Crystal record: Y3Ni2Au3 (P-62m)

This crystal was derived from Y3Rh2Ag3 (P-62m) by replacing Rh by Ni, then replacing Ag by Au.

We optimised the atoms and lattice with plane-wave r2SCAN in VASP, keeping the symmetry. For comparison we relaxed it with PBEsol (GPAW) and the machine-learned potential MACE-MPA-0.

Computing times, on virtual CPUs of a shared Intel Xeon server
Method | k-points | One run
r2SCAN (VASP) | 6×6×11 | not given
r2SCAN (GPAW) | 6×6×11 | 3.8 min on 8 CPUs
PBEsol (GPAW) | 6×6×11 | 3.1 min on 4 CPUs
MACE-MPA-0 | n/a | under 1 s on 1 CPU
PBEsol+DMFT (w2dynamics) | 10×6×6 | not given
One run is the wall time to compute the 8-atom cell from scratch, at fixed geometry with those k-points, plus any analysis of its bands, orbitals and charges, which differs between methods. DMFT's k-points and times are for primitive cells, which can have fewer atoms, and one run covers its bands and all the iterations of its loop.

The properties listed below are for a state with no moment on Ni. The density of states is a broadened average over interpolated bands, and can be 20% or more from the value at the Fermi level itself.

The crystal is hexagonal (P-62m). Its primitive cell in extended XYZ format, in Å:
8
Lattice="-3.5267 6.1084 0 -3.5267 -6.1084 0 0 0 3.6994" pbc="T T T"
Y -1.394 2.415 0
Y -4.265 0 0
Y -1.394 -2.415 0
Ni -3.527 -2.036 1.85
Ni -3.527 2.036 1.85
Au -2.654 4.596 1.85
Au -1.746 0 1.85
Au -2.654 -4.596 1.85

Formation energy (eV/atom): r2SCAN gives −0.725, PBEsol gives −0.704, MACE-MPA-0 gives −0.693
Volume per atom (Å³): r2SCAN gives 19.92, PBEsol gives 19.31, MACE-MPA-0 gives 20.27
Bulk modulus (GPa): MACE-MPA-0 gives 90
Density of states at E_F (states/eV per atom): r2SCAN gives 0.67, PBEsol gives 0.71

It has no band gap in r2SCAN. Dynamical mean-field theory (PBEsol+DMFT in w2dynamics; U = 8.5 eV and J = 0.93 eV on Ni d) describes the paramagnet at 600 K. Such results depend on U and J. The paramagnet is a Fermi liquid. It has a mass enhancement of 1.1 and no large unscreened d moment.

At 0 K, MACE-MPA-0 finds no imaginary vibration in a supercell of 16 atoms.